Crystal record: NiAg2In (P3m1)

This crystal was modelled from AuAg2In (P3m1; itself made from Ag by substitution) by replacing Au by Ni.

Quantum ESPRESSO relaxed the cell in PBE, with GBRV 1.5 ultrasoft PBE pseudopotentials, cutoffs of 50 Ry for the orbitals and 400 Ry for the density, and Gaussian smearing of 0.1 eV. A copy was also relaxed with the machine-learned potential PET-OMat-S.

Computing times, on virtual CPUs of a shared server
Method | k-points | One run
PBE (Quantum ESPRESSO) | 13×13×4 | 2 min on 4 CPUs
r2SCAN (GPAW) | 13×13×4 | not given
PET-OMat-S | n/a | under 1 s on 1 CPU
One run is the wall time to compute the 4-atom cell from scratch, at fixed geometry with those k-points, plus any analysis of its bands, orbitals and charges, which differs between methods.

A machine-learned potential finds that this structure, once disturbed, distorts and gains at least 109 meV per atom. The density of states is a broadened average over interpolated bands, and can be 20% or more from the value at the Fermi level itself. In a related crystal, the density of states at E_F and mean Fermi velocity still moved on a denser k-mesh. The properties listed below are for a state with no moment on Ni. The Fermi velocity is from interpolated bands, which at times puts it 10 to 20% too low.

Property | PBE | PET-OMat-S
Formation energy (eV/atom) | 0.143 | 0.143
Volume per atom (Å³) | 17.49 | 17.57
Bulk modulus (GPa) | n/a | 81
Density of states at E_F (states/eV per atom) | 0.48 | n/a
Mean Fermi velocity (10⁵ m/s) | 6.1 | n/a

It has no band gap in PBE.

At 0 K, PET-OMat-S finds it unstable, with imaginary vibration in a supercell of 64 atoms (down to 54i cm⁻¹). In PBE it is unstable against its elements.

data_NiAg2In
_symmetry_space_group_name_H-M 'P3m1'
_symmetry_Int_Tables_number 156
_cell_length_a 3.027
_cell_length_b 3.027
_cell_length_c 8.814
_cell_angle_alpha 90
_cell_angle_beta 90
_cell_angle_gamma 120
loop_
_atom_site_label
_atom_site_fract_x
_atom_site_fract_y
_atom_site_fract_z
Ag1 0 0 0.1219
Ag2 0.3333 0.6667 0.8562
In1 0.3333 0.6667 0.3985
Ni1 0 0 0.6234